Y6ZnCdN2 (P4/mmm)

This crystal was built from La3ZnN (P4/mmm) by replacing La by Y, then making a 1 + 1 superlattice of Zn and Cd (110) planes (on the ordered crystal's own axes).

Method
VASP relaxed the cell in r2SCAN, with PBE PAW potentials (N, Zn, Y_sv, Cd), a 520 eV cutoff, Gaussian smearing of 0.1 eV. That geometry also served for the hybrid HSE06 (VASP). A copy was also relaxed with PBEsol (VASP) and the machine-learned potential PET-OMat-S.

Computing times, on virtual CPUs of a shared AMD EPYC server
Method | k-points | One run
r2SCAN (VASP) | 6×6×4 | not given
r2SCAN (GPAW) | 6×6×4 | 10 min on 8 CPUs
PBEsol (VASP) | 6×6×4 | not given
r2SCAN-L (VASP) | 6×6×4 | not given
TPSS (VASP) | 6×6×4 | not given
HSE06 (VASP) | 6×6×4 | not given
PET-OMat-S | n/a | under 1 s on 1 CPU
One run is the wall time to compute the 10-atom cell from scratch, at fixed geometry with those k-points, plus any analysis of its bands, orbitals and charges, which differs between methods. HSE06 (VASP) takes its exact exchange from every second k-point along each axis.

HSE06 tends to make a metal's bands too wide and its moments too large, so a GGA is often nearer to measurement. The density of states is a broadened average over interpolated bands, and can be 20% or more from the value at the Fermi level itself.

Structure
The crystal is tetragonal (P4/mmm). Its primitive cell in extended XYZ format, in Å:
10
Lattice="0 5.0352 0 0 0 5.0352 8.5575 0 0" pbc="T T T"
N 0 2.518 0
N 0 0 2.518
Cd 4.279 0 0
Zn 4.279 2.518 2.518
Y 0 0 0
Y 0 2.518 2.518
Y 6.162 2.518 0
Y 6.162 0 2.518
Y 2.396 2.518 0
Y 2.396 0 2.518

Stability
At 0 K, PET-OMat-S finds it unstable, with imaginary vibration at the zone centre (down to 92i cm⁻¹).

Properties
Property | Method and value
Formation energy (eV/atom) | r2SCAN gives −0.845, PBEsol gives −0.814, PET-OMat-S gives −0.786
Volume per atom (Å³) | r2SCAN gives 21.70, PBEsol gives 20.91, PET-OMat-S gives 21.71
Bulk modulus (GPa) | PET-OMat-S gives 70
Density of states within 0.4 eV of E_F (states/eV per atom) | r2SCAN gives 0.87, HSE06 gives 0.66, PBEsol gives 0.91

It has no band gap in r2SCAN, and the states at the Fermi level are mainly Y d. It has none in HSE06 either.